Relaxed structures from a DFT study of La on Hf's site in HfO2 (P21/c)

They can include metastable forms, forms that only their symmetry keeps from distorting, and reference structures, such as a clean host or a free molecule. Many lattices were held, and may come from another functional.

A supercell with the defect (23 Hf, 1 La and 48 O atoms, charge -1), relaxed in r2SCAN:
72
Lattice="5.95 -5.1583 -5.2013 5.95 5.1583 -5.2013 9.3195 0 5.1823" pbc="T T T"
La 12.845 0.127 -8.952
O 11.123 1.414 -7.819
O 11.596 -1.469 -7.651
O 8.401 0.809 -6.962
O 13.58 0.842 -6.786
Hf 10.165 -0.206 -6.732
Hf 15.291 -0.221 -6.679
Hf 7.284 -2.762 -6.304
Hf 7.252 2.355 -6.296
O 14.094 -1.772 -6.06
O 9.032 -1.727 -6.087
O 8.978 3.418 -6.015
O 10.806 1.223 -5.284
O 15.913 1.261 -5.291
O 6.074 3.763 -5.258
O 16.374 -1.253 -5.094
O 6.205 -1.235 -5.115
O 11.322 -1.242 -5.095
O 8.006 -3.195 -4.412
O 7.962 1.799 -4.35
O 13.058 1.792 -4.324
Hf 14.806 -2.383 -4.144
Hf 9.748 -2.328 -4.141
Hf 9.771 2.753 -4.13
Hf 14.812 2.798 -4.14
Hf 6.839 0.209 -3.693
Hf 11.944 0.213 -3.684
Hf 17.031 0.222 -3.694
O 8.619 -0.764 -3.461
O 13.668 -0.838 -3.455
O 18.764 -0.808 -3.488
O 8.868 4.334 -3.38
O 10.366 -3.798 -2.699
O 5.253 1.266 -2.722
O 10.362 1.326 -2.704
O 15.438 1.335 -2.722
O 5.812 -1.324 -2.514
O 10.877 -1.312 -2.497
O 15.95 -1.327 -2.526
O 11.004 3.804 -2.476
O 12.64 -4.308 -1.795
O 7.555 0.826 -1.777
O 12.66 0.833 -1.78
O 2.456 0.811 -1.742
Hf 4.208 -0.235 -1.531
Hf 9.294 -0.21 -1.534
Hf 14.389 -0.221 -1.538
Hf 6.415 -2.804 -1.079
Hf 11.504 -2.778 -1.09
Hf 6.396 2.33 -1.076
Hf 11.493 2.349 -1.098
O 8.148 -1.734 -0.841
O 13.207 -1.704 -0.838
O 13.154 3.434 -0.837
O 14.941 -3.831 -0.256
O 4.827 1.235 -0.107
O 9.914 1.239 -0.124
O 15.009 1.21 -0.122
O 5.351 -1.258 0.078
O 10.437 -1.243 0.082
O 12.232 -3.407 0.815
O 7.119 1.735 0.832
O 12.199 1.72 0.828
Hf 13.972 -2.369 1.058
Hf 13.912 2.753 1.052
Hf 5.946 0.202 1.522
Hf 11.054 0.19 1.508
O 7.718 -0.814 1.739
O 12.795 -0.859 1.769
O 9.514 1.324 2.438
O 10.01 -1.34 2.649
Hf 8.401 -0.222 3.635

A supercell with the defect (47 Hf, 1 La and 96 O atoms, charge -1), relaxed in r2SCAN:
144
Lattice="-4.2297 10.3166 -5.1886 -4.2297 -10.3166 -5.1886 -6.8102 0 10.3962" pbc="T T T"
La -7.525 0.13 -8.917
O -8.789 -1.464 -7.613
O -6.849 -4.311 -6.97
O -6.775 0.863 -6.768
Hf -10.223 -0.212 -6.685
Hf -8.019 -2.82 -6.253
Hf -8.011 2.353 -6.243
O -6.284 -1.749 -6.014
O -6.284 3.444 -5.996
O -4.559 -8.984 -5.426
O -4.477 -3.894 -5.3
O -4.447 1.263 -5.264
O -4.489 6.361 -5.299
O -9.581 1.232 -5.242
O -9.076 -1.252 -5.051
O -7.28 -3.434 -4.348
O -7.313 1.783 -4.295
Hf -5.538 -7.527 -4.112
Hf -10.637 -2.358 -4.094
Hf -5.557 -2.365 -4.116
Hf -5.557 2.797 -4.104
Hf -5.609 7.912 -4.123
Hf -8.433 -4.957 -3.665
Hf -3.336 -4.938 -3.677
Hf -8.442 0.217 -3.654
Hf -3.35 0.23 -3.672
Hf -8.449 5.357 -3.67
Hf -3.347 5.367 -3.684
O -6.708 -6.014 -3.407
O -11.793 -0.843 -3.386
O -6.713 -0.836 -3.423
O -6.712 4.324 -3.412
O -9.992 -3.83 -2.698
O -4.923 -3.83 -2.709
O -10.015 1.331 -2.665
O -4.932 1.327 -2.697
O -4.926 6.426 -2.721
O -5.022 -8.906 -2.594
O -4.379 -6.467 -2.495
O -9.507 -1.333 -2.468
O -4.433 -1.33 -2.498
O -9.491 3.823 -2.485
O -4.417 3.813 -2.492
O -7.707 -4.335 -1.761
O -2.618 -4.301 -1.775
O -2.634 0.861 -1.794
O -7.71 6.002 -1.765
O -12.813 0.83 -1.729
O -7.722 0.821 -1.741
Hf -5.972 -5.391 -1.518
Hf -11.074 -0.217 -1.487
Hf -5.982 -0.211 -1.515
Hf -5.983 4.94 -1.519
Hf -8.85 -2.798 -1.08
Hf -3.811 -2.797 -1.094
Hf -8.866 2.357 -1.062
Hf -3.777 2.372 -1.073
Hf -8.861 7.529 -1.068
O -7.128 -6.912 -0.818
O -7.127 -1.753 -0.834
O -12.254 -1.717 -0.78
O -2.16 -1.693 -0.825
O -7.135 3.407 -0.827
O -2.082 3.464 -0.812
O -7.154 8.588 -0.792
O -10.408 -3.929 -0.11
O -5.366 -3.923 -0.106
O -10.433 1.245 -0.077
O -5.344 1.249 -0.106
O -10.423 6.415 -0.093
O -5.349 6.401 -0.102
O -9.916 -6.412 0.114
O -4.847 -6.411 0.108
O -9.919 -1.26 0.11
O -4.861 -1.246 0.108
O -9.897 3.929 0.109
O -4.85 3.911 0.11
O -8.136 -8.573 0.846
O -13.237 -3.399 0.847
O -8.142 -3.406 0.833
O -3.085 -3.439 0.813
O -8.142 1.74 0.838
O -3.05 1.738 0.823
O -13.207 1.959 0.796
O -8.132 6.896 0.837
Hf -6.405 -7.532 1.092
Hf -11.444 -2.406 1.091
Hf -6.409 -2.361 1.082
Hf -11.469 2.826 1.079
Hf -6.413 2.786 1.079
Hf -9.274 -4.951 1.522
Hf -9.302 0.203 1.547
Hf -4.205 0.214 1.513
Hf -9.283 5.378 1.534
O -7.539 -5.977 1.752
O -7.543 -0.823 1.763
O -2.488 -0.836 1.766
O -7.555 4.317 1.774
O -12.614 4.379 1.767
O -12.37 -0.856 1.863
O -10.848 -3.839 2.503
O -5.764 -3.821 2.489
O -5.771 1.335 2.485
O -10.84 1.355 2.526
O -10.845 6.502 2.505
O -10.355 -6.471 2.703
O -5.265 -1.336 2.702
O -10.343 3.847 2.723
O -5.266 3.821 2.706
O -10.35 8.994 2.678
O -10.199 -1.347 2.76
O -8.545 -4.312 3.418
O -3.51 0.818 3.436
O -8.543 0.855 3.431
O -8.545 5.998 3.431
Hf -11.933 -5.365 3.69
Hf -6.811 -5.356 3.671
Hf -11.88 -0.22 3.745
Hf -6.826 -0.209 3.674
Hf -11.935 4.938 3.687
Hf -6.826 4.936 3.675
Hf -9.707 -7.911 4.105
Hf -9.692 -2.8 4.13
Hf -9.714 2.373 4.128
Hf -4.629 2.361 4.116
Hf -9.738 7.514 4.111
O -7.94 -6.876 4.312
O -7.96 -1.739 4.383
O -7.983 3.427 4.375
O -6.189 1.25 5.077
O -10.938 8.915 5.155
O -10.8 -6.374 5.294
O -10.789 -1.248 5.326
O -5.682 -1.24 5.297
O -10.779 3.893 5.315
O -8.983 -3.409 6.033
O -8.97 1.728 6.021
Hf -7.252 -2.358 6.276
Hf -7.258 2.794 6.275
Hf -5.065 0.214 6.715
O -8.437 -0.847 6.967
O -8.423 4.311 6.976
O -6.615 1.332 7.647
Hf -7.728 -0.221 8.847

A supercell with the defect (23 Hf, 1 La and 48 O atoms, charge -1), relaxed in HSE06:
72
Lattice="5.9533 -5.1465 -5.1997 5.9533 5.1465 -5.1997 9.3196 0 5.1751" pbc="T T T"
La 12.844 0.133 -8.947
O 11.134 1.411 -7.822
O 11.591 -1.46 -7.65
O 8.414 0.831 -6.983
O 13.597 0.865 -6.809
Hf 10.165 -0.202 -6.735
Hf 15.292 -0.22 -6.682
Hf 7.286 -2.754 -6.304
Hf 7.253 2.352 -6.294
O 9.02 -1.695 -6.068
O 14.083 -1.745 -6.038
O 8.965 3.435 -5.997
O 10.817 1.224 -5.289
O 15.923 1.263 -5.296
O 6.07 3.757 -5.253
O 6.198 -1.234 -5.111
O 11.317 -1.239 -5.094
O 16.369 -1.25 -5.096
O 8.024 -3.213 -4.438
O 7.978 1.768 -4.377
O 13.069 1.775 -4.341
Hf 14.806 -2.374 -4.148
Hf 9.747 -2.32 -4.146
Hf 9.77 2.748 -4.136
Hf 14.814 2.795 -4.145
Hf 6.84 0.211 -3.692
Hf 11.946 0.215 -3.685
Hf 17.034 0.225 -3.698
O 18.753 -0.822 -3.478
O 13.658 -0.85 -3.44
O 8.605 -0.784 -3.443
O 8.832 4.283 -3.35
O 10.371 -3.794 -2.708
O 5.261 1.266 -2.728
O 10.371 1.324 -2.711
O 15.446 1.333 -2.729
O 5.802 -1.316 -2.512
O 10.869 -1.307 -2.498
O 15.944 -1.318 -2.528
O 10.994 3.805 -2.478
O 12.651 -4.28 -1.816
O 2.469 0.833 -1.769
O 7.567 0.848 -1.798
O 12.67 0.848 -1.799
Hf 4.205 -0.231 -1.536
Hf 9.292 -0.207 -1.539
Hf 14.388 -0.218 -1.544
Hf 6.416 -2.795 -1.079
Hf 11.506 -2.771 -1.094
Hf 6.396 2.329 -1.077
Hf 11.495 2.348 -1.103
O 8.135 -1.706 -0.825
O 13.198 -1.684 -0.827
O 13.146 3.445 -0.829
O 14.952 -3.819 -0.266
O 4.834 1.237 -0.115
O 9.921 1.243 -0.133
O 15.017 1.211 -0.132
O 5.337 -1.254 0.079
O 10.429 -1.24 0.078
O 12.243 -3.414 0.79
O 7.128 1.717 0.812
O 12.211 1.703 0.8
Hf 13.968 -2.361 1.049
Hf 13.91 2.75 1.041
Hf 5.948 0.204 1.519
Hf 11.055 0.194 1.501
O 7.707 -0.825 1.75
O 12.785 -0.87 1.775
O 9.52 1.321 2.428
O 10.001 -1.331 2.645
Hf 8.399 -0.219 3.627

A supercell with the defect (23 Hf, 1 La and 48 O atoms, charge -1), relaxed in PBEsol:
72
Lattice="5.9388 -5.1564 -5.1834 5.9388 5.1564 -5.1834 9.2859 0 5.1461" pbc="T T T"
La 12.808 0.136 -8.919
O 11.094 1.414 -7.792
O 11.574 -1.464 -7.638
O 8.371 0.788 -6.921
O 13.538 0.825 -6.759
Hf 10.144 -0.211 -6.711
Hf 15.259 -0.22 -6.672
Hf 7.259 -2.766 -6.283
Hf 7.234 2.353 -6.274
O 9.019 -1.751 -6.086
O 14.069 -1.786 -6.072
O 8.972 3.393 -6.018
O 10.771 1.225 -5.266
O 15.863 1.26 -5.28
O 6.067 3.771 -5.243
O 6.195 -1.228 -5.11
O 11.295 -1.237 -5.096
O 16.338 -1.249 -5.098
O 7.966 -3.174 -4.383
O 7.933 1.826 -4.32
O 13.013 1.808 -4.308
Hf 14.77 -2.373 -4.145
Hf 9.722 -2.324 -4.137
Hf 9.751 2.764 -4.12
Hf 14.774 2.803 -4.14
Hf 6.818 0.218 -3.685
Hf 11.903 0.22 -3.682
Hf 16.979 0.228 -3.697
O 13.636 -0.819 -3.473
O 18.719 -0.79 -3.507
O 8.604 -0.742 -3.475
O 8.863 4.381 -3.413
O 10.332 -3.788 -2.691
O 5.235 1.273 -2.707
O 10.326 1.329 -2.697
O 15.389 1.338 -2.723
O 5.799 -1.323 -2.52
O 10.849 -1.312 -2.508
O 15.907 -1.328 -2.544
O 10.969 3.796 -2.487
O 12.59 -4.325 -1.786
O 7.524 0.808 -1.764
O 12.615 0.819 -1.774
O 2.437 0.791 -1.721
Hf 14.352 -0.222 -1.553
Hf 4.199 -0.238 -1.53
Hf 9.271 -0.215 -1.54
Hf 6.389 -2.807 -1.083
Hf 11.464 -2.779 -1.098
Hf 6.372 2.326 -1.081
Hf 11.451 2.343 -1.104
O 8.13 -1.75 -0.864
O 13.174 -1.718 -0.867
O 13.122 3.419 -0.862
O 14.887 -3.83 -0.264
O 4.804 1.235 -0.107
O 9.876 1.236 -0.127
O 14.959 1.214 -0.134
O 5.341 -1.253 0.062
O 10.407 -1.239 0.061
O 12.184 -3.386 0.812
O 12.15 1.74 0.824
O 7.086 1.754 0.832
Hf 13.933 -2.36 1.033
Hf 13.872 2.76 1.028
Hf 5.916 0.21 1.505
Hf 11.011 0.197 1.488
O 7.694 -0.796 1.705
O 12.76 -0.838 1.727
O 9.473 1.329 2.424
O 9.977 -1.341 2.618
Hf 8.374 -0.223 3.606
